Relaxed structures: KLaTi2O6

Films of KLaTi2O6 with (100) faces were cut to different thicknesses. Each has the bulk's composition, and bare surfaces. The in-plane lattice was held at the bulk's, and all atoms relaxed.

The (100) surface of KLaTi2O6 (I-42m), 5.5 Å film, relaxed in PBEsol (Quantum ESPRESSO):
20
Lattice="5.4583 0 0 0 7.8369 0 0 0 18.0723" pbc="T T F"
O 1.293 2.104 6.748
O 4.165 5.733 6.748
K 2.729 0 6.918
La 2.729 3.918 7.404
Ti 0.17 1.982 8.105
O 0 3.918 8.097
Ti 5.289 5.855 8.105
O 0 0 8.279
O 3.704 1.967 8.273
O 1.754 5.87 8.273
O 0.975 1.952 9.799
O 2.729 3.918 9.793
O 4.483 5.885 9.799
O 2.729 0 9.976
Ti 2.899 1.936 9.968
Ti 2.559 5.901 9.968
La 0 0 10.668
K 0 3.918 11.155
O 4.023 1.815 11.324
O 1.436 6.022 11.324

The (100) surface of KLaTi2O6 (I-42m), 8.2 Å film, relaxed in PBEsol (Quantum ESPRESSO):
30
Lattice="5.4583 0 0 0 7.8369 0 0 0 20.8054" pbc="T T F"
O 1.566 2.183 6.654
O 3.892 5.654 6.654
K 2.729 0 7.274
O 0 0 7.693
O 0 3.918 7.722
Ti 0.208 1.946 7.751
La 2.729 3.918 7.765
Ti 5.251 5.891 7.751
O 3.824 2.012 8.775
O 1.634 5.825 8.775
O 1.125 1.872 9.323
O 4.334 5.965 9.323
La 0 0 10.403
O 2.729 0 10.403
Ti 2.729 1.928 10.403
K 0 3.918 10.403
O 2.729 3.918 10.403
Ti 2.729 5.909 10.403
O 4.334 1.872 11.482
O 1.125 5.965 11.482
O 1.634 2.012 12.03
O 3.824 5.825 12.03
La 2.729 3.918 13.041
O 0 0 13.113
Ti 5.251 1.946 13.055
O 0 3.918 13.084
Ti 0.208 5.891 13.055
K 2.729 0 13.531
O 3.892 2.183 14.151
O 1.566 5.654 14.151

The (100) surface of KLaTi2O6 (I-42m), 10.9 Å film, relaxed in PBEsol (Quantum ESPRESSO):
40
Lattice="5.4583 0 0 0 7.8369 0 0 0 23.5385" pbc="T T F"
O 1.59 2.188 6.649
O 3.869 5.649 6.649
K 2.729 0 7.26
O 0 0 7.675
O 0 3.918 7.729
La 2.729 3.918 7.738
Ti 0.24 1.938 7.761
Ti 5.218 5.899 7.761
O 3.843 1.999 8.763
O 1.615 5.838 8.763
O 1.141 1.855 9.324
O 4.317 5.982 9.324
La 0 0 10.447
O 2.729 0 10.398
Ti 2.849 1.939 10.362
K 0 3.918 10.429
O 2.729 3.918 10.364
Ti 2.609 5.898 10.362
O 4.3 1.863 11.548
O 1.158 5.974 11.548
O 1.571 2.055 11.99
O 3.887 5.782 11.99
K 2.729 0 13.11
O 0 3.918 13.14
La 2.729 3.918 13.092
O 0 0 13.174
Ti 0.12 1.979 13.176
Ti 5.338 5.858 13.176
O 3.871 2.063 14.214
O 1.588 5.774 14.214
O 1.114 1.919 14.775
O 4.344 5.917 14.775
La 0 0 15.801
O 2.729 0 15.809
Ti 2.969 1.981 15.777
Ti 2.489 5.856 15.777
O 2.729 3.918 15.864
K 0 3.918 16.278
O 4.319 1.73 16.889
O 1.14 6.106 16.889
